Relaxed structures: PbBiO2F

A uniaxial stress strained PbBiO2F along [001]. Positive strain is tensile. Indices refer to the conventional cell of the ordered crystal (P21/m). The atoms and the rest of the lattice relaxed, so that the only stress is the imposed one.

PbBiO2F (P21/m), -1.5% uniaxial strain along [001], relaxed in r2SCAN:
{"group": "P2_1/m", "cell": {"a": 6.597, "b": 3.868, "c": 7.689, "beta": 111.65}, "sites": [["Bi", "2e", 0.2506, 0.25, 0.4489], ["F", "2e", 0.1861, 0.75, 0.6547], ["O", "2e", 0.1247, 0.25, 0.1308], ["O", "2e", 0.3864, 0.75, 0.376], ["Pb", "2e", 0.2513, 0.75, 0.0309]]}

PbBiO2F (P21/m), -1.5% uniaxial strain along [001], relaxed in PBEsol:
{"group": "P2_1/m", "cell": {"a": 6.599, "b": 3.853, "c": 7.57, "beta": 110.16}, "sites": [["Bi", "2e", 0.2515, 0.25, 0.4482], ["F", "2e", 0.1715, 0.75, 0.6449], ["O", "2e", 0.1248, 0.25, 0.1277], ["O", "2e", 0.3895, 0.75, 0.3699], ["Pb", "2e", 0.2494, 0.75, 0.0243]]}

PbBiO2F (P21/m), -0.75% uniaxial strain along [001], relaxed in r2SCAN:
{"group": "P2_1/m", "cell": {"a": 6.575, "b": 3.86, "c": 7.748, "beta": 111.98}, "sites": [["Bi", "2e", 0.2494, 0.25, 0.4482], ["F", "2e", 0.1912, 0.75, 0.6561], ["O", "2e", 0.1245, 0.25, 0.1315], ["O", "2e", 0.3862, 0.75, 0.3763], ["Pb", "2e", 0.2531, 0.75, 0.0336]]}

PbBiO2F (P21/m), -0.75% uniaxial strain along [001], relaxed in PBEsol:
{"group": "P2_1/m", "cell": {"a": 6.581, "b": 3.846, "c": 7.628, "beta": 110.48}, "sites": [["Bi", "2e", 0.2503, 0.25, 0.4476], ["F", "2e", 0.175, 0.75, 0.646], ["O", "2e", 0.1246, 0.25, 0.1285], ["O", "2e", 0.3892, 0.75, 0.3703], ["Pb", "2e", 0.2508, 0.75, 0.0268]]}

PbBiO2F (P21/m), +0.75% uniaxial strain along [001], relaxed in r2SCAN:
{"group": "P2_1/m", "cell": {"a": 6.534, "b": 3.848, "c": 7.865, "beta": 112.68}, "sites": [["Bi", "2e", 0.2468, 0.25, 0.4467], ["F", "2e", 0.2001, 0.75, 0.6572], ["O", "2e", 0.1239, 0.25, 0.1329], ["O", "2e", 0.3858, 0.75, 0.3768], ["Pb", "2e", 0.2569, 0.75, 0.0395]]}

PbBiO2F (P21/m), +0.75% uniaxial strain along [001], relaxed in PBEsol:
{"group": "P2_1/m", "cell": {"a": 6.549, "b": 3.833, "c": 7.743, "beta": 111.11}, "sites": [["Bi", "2e", 0.2481, 0.25, 0.4464], ["F", "2e", 0.1811, 0.75, 0.6469], ["O", "2e", 0.1238, 0.25, 0.1299], ["O", "2e", 0.3887, 0.75, 0.3708], ["Pb", "2e", 0.2536, 0.75, 0.032]]}

PbBiO2F (P21/m), +1.5% uniaxial strain along [001], relaxed in r2SCAN:
{"group": "P2_1/m", "cell": {"a": 6.516, "b": 3.842, "c": 7.924, "beta": 113.03}, "sites": [["Bi", "2e", 0.2455, 0.25, 0.4459], ["F", "2e", 0.2042, 0.75, 0.6571], ["O", "2e", 0.1235, 0.25, 0.1335], ["O", "2e", 0.3856, 0.75, 0.377], ["Pb", "2e", 0.2588, 0.75, 0.0425]]}

PbBiO2F (P21/m), +1.5% uniaxial strain along [001], relaxed in PBEsol:
{"group": "P2_1/m", "cell": {"a": 6.535, "b": 3.828, "c": 7.801, "beta": 111.45}, "sites": [["Bi", "2e", 0.2469, 0.25, 0.4458], ["F", "2e", 0.1838, 0.75, 0.6467], ["O", "2e", 0.1234, 0.25, 0.1306], ["O", "2e", 0.3884, 0.75, 0.3711], ["Pb", "2e", 0.255, 0.75, 0.0349]]}

PbBiO2F (P21/m), +1.5% uniaxial strain along [001], other dimensions held, relaxed in r2SCAN:
{"group": "P2_1/m", "cell": {"a": 6.567, "b": 3.854, "c": 7.924, "beta": 112.61}, "sites": [["Bi", "2e", 0.2473, 0.25, 0.446], ["F", "2e", 0.1954, 0.75, 0.6514], ["O", "2e", 0.1233, 0.25, 0.133], ["O", "2e", 0.3865, 0.75, 0.3758], ["Pb", "2e", 0.2555, 0.75, 0.0409]]}

PbBiO2F (P21/m), +1.5% uniaxial strain along [001], other dimensions held, relaxed in PBEsol:
{"group": "P2_1/m", "cell": {"a": 6.577, "b": 3.839, "c": 7.801, "beta": 111.09}, "sites": [["Bi", "2e", 0.2484, 0.25, 0.446], ["F", "2e", 0.1783, 0.75, 0.6425], ["O", "2e", 0.1232, 0.25, 0.1305], ["O", "2e", 0.3892, 0.75, 0.3704], ["Pb", "2e", 0.2525, 0.75, 0.0339]]}
